Relaxed structures: BaNiSnGe2

In BaNiSnGe2, every Ni atom was replaced by Cu, Rh or Pt. Each began in the structure of BaNiSnGe2, and the atoms and the lattice relaxed within its symmetry.

BaNiSnGe2 (I4mm), relaxed in AM05 (VASP):
{"group": "I4mm", "cell": {"a": 4.571, "c": 10.267}, "sites": [["Ba", "2a", 0, 0, 0.0004], ["Ge", "4b", 0, 0.5, 0.2422], ["Ni", "2a", 0, 0, 0.6598], ["Sn", "2a", 0, 0, 0.4086]]}

BaNiSnGe2 (I4mm), relaxed in r2SCAN+SOC (our DFT code):
{"group": "I4mm", "cell": {"a": 4.618, "c": 10.368}, "sites": [["Ba", "2a", 0, 0, 0.0014], ["Ge", "4b", 0, 0.5, 0.243], ["Ni", "2a", 0, 0, 0.6601], ["Sn", "2a", 0, 0, 0.4057]]}

BaCuSnGe2 (I4mm), relaxed in r2SCAN (our DFT code):
{"group": "I4mm", "cell": {"a": 4.699, "c": 10.523}, "sites": [["Ba", "2a", 0, 0, 0.0061], ["Cu", "2a", 0, 0, 0.6554], ["Ge", "4b", 0, 0.5, 0.2472], ["Sn", "2a", 0, 0, 0.3973]]}

BaCuSnGe2 (I4mm), relaxed in PBEsol (our DFT code):
{"group": "I4mm", "cell": {"a": 4.652, "c": 10.366}, "sites": [["Ba", "2a", 0, 0, 0.0047], ["Cu", "2a", 0, 0, 0.6554], ["Ge", "4b", 0, 0.5, 0.2466], ["Sn", "2a", 0, 0, 0.3998]]}

BaCuSnGe2 (I4mm), relaxed in AM05 (VASP):
{"group": "I4mm", "cell": {"a": 4.659, "c": 10.393}, "sites": [["Ba", "2a", 0, 0, 0.0047], ["Cu", "2a", 0, 0, 0.6553], ["Ge", "4b", 0, 0.5, 0.2466], ["Sn", "2a", 0, 0, 0.3999]]}

BaCuSnGe2 (I4mm), relaxed in BEEF-vdW (VASP):
{"group": "I4mm", "cell": {"a": 4.774, "c": 10.68}, "sites": [["Ba", "2a", 0, 0, 0.0062], ["Cu", "2a", 0, 0, 0.655], ["Ge", "4b", 0, 0.5, 0.2471], ["Sn", "2a", 0, 0, 0.3979]]}

BaCuSnGe2 (I4mm), relaxed in r2SCAN+SOC (our DFT code):
{"group": "I4mm", "cell": {"a": 4.697, "c": 10.524}, "sites": [["Ba", "2a", 0, 0, 0.006], ["Cu", "2a", 0, 0, 0.6554], ["Ge", "4b", 0, 0.5, 0.2472], ["Sn", "2a", 0, 0, 0.3974]]}

BaCuSnGe2 (I4mm), relaxed in HSE06 (our DFT code):
{"group": "I4mm", "cell": {"a": 4.702, "c": 10.584}, "sites": [["Ba", "2a", 0, 0, 0.007], ["Cu", "2a", 0, 0, 0.6526], ["Ge", "4b", 0, 0.5, 0.2487], ["Sn", "2a", 0, 0, 0.3963]]}

BaRhSnGe2 (I4mm), relaxed in PBEsol (our DFT code):
{"group": "I4mm", "cell": {"a": 4.624, "c": 10.463}, "sites": [["Ba", "2a", 0, 0, 0.0012], ["Ge", "4b", 0, 0.5, 0.2445], ["Rh", "2a", 0, 0, 0.6569], ["Sn", "2a", 0, 0, 0.4062]]}

BaRhSnGe2 (I4mm), relaxed in AM05 (VASP):
{"group": "I4mm", "cell": {"a": 4.627, "c": 10.461}, "sites": [["Ba", "2a", 0, 0, 0.001], ["Ge", "4b", 0, 0.5, 0.2442], ["Rh", "2a", 0, 0, 0.6568], ["Sn", "2a", 0, 0, 0.407]]}

BaRhSnGe2 (I4mm), relaxed in BEEF-vdW (VASP):
{"group": "I4mm", "cell": {"a": 4.734, "c": 10.679}, "sites": [["Ba", "2a", 0, 0, 0.002], ["Ge", "4b", 0, 0.5, 0.2447], ["Rh", "2a", 0, 0, 0.6568], ["Sn", "2a", 0, 0, 0.405]]}

BaRhSnGe2 (I4mm), relaxed in r2SCAN+SOC (our DFT code):
{"group": "I4mm", "cell": {"a": 4.674, "c": 10.533}, "sites": [["Ba", "2a", 0, 0, 0.0016], ["Ge", "4b", 0, 0.5, 0.2448], ["Rh", "2a", 0, 0, 0.657], ["Sn", "2a", 0, 0, 0.4049]]}

BaRhSnGe2 (I4mm), relaxed in HSE06 (our DFT code):
{"group": "I4mm", "cell": {"a": 4.651, "c": 10.523}, "sites": [["Ba", "2a", 0, 0, 0.0007], ["Ge", "4b", 0, 0.5, 0.2441], ["Rh", "2a", 0, 0, 0.6575], ["Sn", "2a", 0, 0, 0.4069]]}

BaPtSnGe2 (I4mm), relaxed in AM05 (VASP):
{"group": "I4mm", "cell": {"a": 4.688, "c": 10.432}, "sites": [["Ba", "2a", 0, 0, 0.0011], ["Ge", "4b", 0, 0.5, 0.2476], ["Pt", "2a", 0, 0, 0.6561], ["Sn", "2a", 0, 0, 0.4006]]}

BaPtSnGe2 (I4mm), relaxed in BEEF-vdW (VASP):
{"group": "I4mm", "cell": {"a": 4.801, "c": 10.645}, "sites": [["Ba", "2a", 0, 0, 0.0027], ["Ge", "4b", 0, 0.5, 0.2481], ["Pt", "2a", 0, 0, 0.6562], ["Sn", "2a", 0, 0, 0.3982]]}

BaPtSnGe2 (I4mm), relaxed in r2SCAN+SOC (our DFT code):
{"group": "I4mm", "cell": {"a": 4.727, "c": 10.492}, "sites": [["Ba", "2a", 0, 0, 0.0017], ["Ge", "4b", 0, 0.5, 0.2479], ["Pt", "2a", 0, 0, 0.6567], ["Sn", "2a", 0, 0, 0.399]]}

BaPtSnGe2 (I4mm), relaxed in HSE06 (our DFT code):
{"group": "I4mm", "cell": {"a": 4.711, "c": 10.52}, "sites": [["Ba", "2a", 0, 0, 0.0017], ["Ge", "4b", 0, 0.5, 0.2476], ["Pt", "2a", 0, 0, 0.6566], ["Sn", "2a", 0, 0, 0.3997]]}

BaRhSnGe2 (I4mm), held on the lattice of BaNiSnGe2, relaxed in r2SCAN (our DFT code):
{"group": "I4mm", "cell": {"a": 4.62, "c": 10.363}, "sites": [["Ba", "2a", 0, 0, 0.0019], ["Ge", "4b", 0, 0.5, 0.2452], ["Rh", "2a", 0, 0, 0.6566], ["Sn", "2a", 0, 0, 0.4043]]}

BaRhSnGe2 (I4mm), held on the lattice of BaNiSnGe2, relaxed in PBEsol (our DFT code):
{"group": "I4mm", "cell": {"a": 4.567, "c": 10.259}, "sites": [["Ba", "2a", 0, 0, 0.0014], ["Ge", "4b", 0, 0.5, 0.245], ["Rh", "2a", 0, 0, 0.6565], ["Sn", "2a", 0, 0, 0.4053]]}

BaRhSnGe2 (I4mm), held on the lattice of BaNiSnGe2, relaxed in AM05 (VASP):
{"group": "I4mm", "cell": {"a": 4.571, "c": 10.267}, "sites": [["Ba", "2a", 0, 0, 0.0012], ["Ge", "4b", 0, 0.5, 0.2447], ["Rh", "2a", 0, 0, 0.6564], ["Sn", "2a", 0, 0, 0.4062]]}

BaRhSnGe2 (I4mm), held on the lattice of BaNiSnGe2, relaxed in BEEF-vdW (VASP):
{"group": "I4mm", "cell": {"a": 4.687, "c": 10.486}, "sites": [["Ba", "2a", 0, 0, 0.0021], ["Ge", "4b", 0, 0.5, 0.245], ["Rh", "2a", 0, 0, 0.6566], ["Sn", "2a", 0, 0, 0.4044]]}

BaRhSnGe2 (I4mm), held on the lattice of BaNiSnGe2, relaxed in r2SCAN+SOC (our DFT code):
{"group": "I4mm", "cell": {"a": 4.618, "c": 10.368}, "sites": [["Ba", "2a", 0, 0, 0.0018], ["Ge", "4b", 0, 0.5, 0.2452], ["Rh", "2a", 0, 0, 0.6566], ["Sn", "2a", 0, 0, 0.4043]]}

BaRhSnGe2 (I4mm), held on the lattice of BaNiSnGe2, relaxed in HSE06 (our DFT code):
{"group": "I4mm", "cell": {"a": 4.6, "c": 10.366}, "sites": [["Ba", "2a", 0, 0, 0.0009], ["Ge", "4b", 0, 0.5, 0.2444], ["Rh", "2a", 0, 0, 0.6571], ["Sn", "2a", 0, 0, 0.4064]]}
